Relaxed structures: AlN

Biaxial strain was applied to AlN in the (0001) plane. Positive strain is tensile. The atoms and the rest of the lattice relaxed, so that the only stress is the imposed one.

AlN (P63mc), -2% biaxial strain in the (0001) plane, relaxed in PBE (Quantum ESPRESSO):
{"group": "P6_3mc", "cell": {"a": 3.069, "c": 5.077}, "sites": [["Al", "2b", "1/3", "2/3", 0.002], ["N", "2b", "1/3", "2/3", 0.378]]}

AlN (P63mc), -1% biaxial strain in the (0001) plane, relaxed in PBE (Quantum ESPRESSO):
{"group": "P6_3mc", "cell": {"a": 3.101, "c": 5.051}, "sites": [["Al", "2b", "1/3", "2/3", 0.0007], ["N", "2b", "1/3", "2/3", 0.3793]]}

AlN (P63mc), +1% biaxial strain in the (0001) plane, relaxed in PBE (Quantum ESPRESSO):
{"group": "P6_3mc", "cell": {"a": 3.163, "c": 4.996}, "sites": [["Al", "2b", "1/3", "2/3", 0.998], ["N", "2b", "1/3", "2/3", 0.382]]}

AlN (P63mc), +2% biaxial strain in the (0001) plane, relaxed in PBE (Quantum ESPRESSO):
{"group": "P6_3mc", "cell": {"a": 3.195, "c": 4.967}, "sites": [["Al", "2b", "1/3", "2/3", 0.9966], ["N", "2b", "1/3", "2/3", 0.3834]]}

AlN (P63mc), +2% biaxial strain in the (0001) plane, other dimensions held, relaxed in PBE (Quantum ESPRESSO):
{"group": "P6_3mc", "cell": {"a": 3.195, "c": 5.024}, "sites": [["Al", "2b", "1/3", "2/3", 0.9978], ["N", "2b", "1/3", "2/3", 0.3822]]}
